Relaxed structures: Ti2Hf3Nb2C7

Hydrostatic pressure was applied to Ti2Hf3Nb2C7. The atoms and the lattice relaxed at each pressure.

Ti2Hf3Nb2C7 (Imm2), relaxed in rSCAN (VASP):
{"group": "Imm2", "cell": {"a": 3.184, "b": 4.506, "c": 22.245}, "sites": [["C", "2b", 0, 0.5, 0.0041], ["C", "2b", 0, 0.5, 0.1393], ["C", "2b", 0, 0.5, 0.2842], ["C", "2b", 0, 0.5, 0.4313], ["C", "2b", 0, 0.5, 0.5732], ["C", "2b", 0, 0.5, 0.7121], ["C", "2b", 0, 0.5, 0.856], ["Hf", "2a", 0, 0, 0.4308], ["Hf", "2a", 0, 0, 0.7107], ["Hf", "2a", 0, 0, 0.8574], ["Nb", "2a", 0, 0, 0.0043], ["Nb", "2a", 0, 0, 0.2831], ["Ti", "2a", 0, 0, 0.1411], ["Ti", "2a", 0, 0, 0.5725]]}

Ti2Hf3Nb2C7 (Imm2), at 5 GPa, relaxed in PBEsol (VASP):
{"group": "Imm2", "cell": {"a": 3.148, "b": 4.456, "c": 21.988}, "sites": [["C", "2b", 0, 0.5, 0.0045], ["C", "2b", 0, 0.5, 0.139], ["C", "2b", 0, 0.5, 0.2841], ["C", "2b", 0, 0.5, 0.4316], ["C", "2b", 0, 0.5, 0.5735], ["C", "2b", 0, 0.5, 0.7117], ["C", "2b", 0, 0.5, 0.8558], ["Hf", "2a", 0, 0, 0.4309], ["Hf", "2a", 0, 0, 0.7106], ["Hf", "2a", 0, 0, 0.8574], ["Nb", "2a", 0, 0, 0.0043], ["Nb", "2a", 0, 0, 0.2831], ["Ti", "2a", 0, 0, 0.1412], ["Ti", "2a", 0, 0, 0.5724]]}

Ti2Hf3Nb2C7 (Imm2), at 10 GPa, relaxed in PBEsol (VASP):
{"group": "Imm2", "cell": {"a": 3.131, "b": 4.432, "c": 21.868}, "sites": [["C", "2b", 0, 0.5, 0.0045], ["C", "2b", 0, 0.5, 0.1389], ["C", "2b", 0, 0.5, 0.2841], ["C", "2b", 0, 0.5, 0.4316], ["C", "2b", 0, 0.5, 0.5736], ["C", "2b", 0, 0.5, 0.7116], ["C", "2b", 0, 0.5, 0.8558], ["Hf", "2a", 0, 0, 0.4309], ["Hf", "2a", 0, 0, 0.7106], ["Hf", "2a", 0, 0, 0.8574], ["Nb", "2a", 0, 0, 0.0043], ["Nb", "2a", 0, 0, 0.2831], ["Ti", "2a", 0, 0, 0.1412], ["Ti", "2a", 0, 0, 0.5724]]}

Ti2Hf3Nb2C7 (Imm2), at 20 GPa, relaxed in PBEsol (VASP):
{"group": "Imm2", "cell": {"a": 3.1, "b": 4.388, "c": 21.65}, "sites": [["C", "2b", 0, 0.5, 0.0047], ["C", "2b", 0, 0.5, 0.1387], ["C", "2b", 0, 0.5, 0.284], ["C", "2b", 0, 0.5, 0.4317], ["C", "2b", 0, 0.5, 0.5738], ["C", "2b", 0, 0.5, 0.7113], ["C", "2b", 0, 0.5, 0.8558], ["Hf", "2a", 0, 0, 0.4309], ["Hf", "2a", 0, 0, 0.7105], ["Hf", "2a", 0, 0, 0.8574], ["Nb", "2a", 0, 0, 0.0043], ["Nb", "2a", 0, 0, 0.2831], ["Ti", "2a", 0, 0, 0.1413], ["Ti", "2a", 0, 0, 0.5724]]}

Ti2Hf3Nb2C7 (Imm2), at 20 GPa, relaxed in rSCAN (VASP):
{"group": "Imm2", "cell": {"a": 3.116, "b": 4.412, "c": 21.774}, "sites": [["C", "2b", 0, 0.5, 0.0044], ["C", "2b", 0, 0.5, 0.139], ["C", "2b", 0, 0.5, 0.2841], ["C", "2b", 0, 0.5, 0.4315], ["C", "2b", 0, 0.5, 0.5736], ["C", "2b", 0, 0.5, 0.7116], ["C", "2b", 0, 0.5, 0.8559], ["Hf", "2a", 0, 0, 0.4308], ["Hf", "2a", 0, 0, 0.7106], ["Hf", "2a", 0, 0, 0.8574], ["Nb", "2a", 0, 0, 0.0043], ["Nb", "2a", 0, 0, 0.2831], ["Ti", "2a", 0, 0, 0.1412], ["Ti", "2a", 0, 0, 0.5724]]}
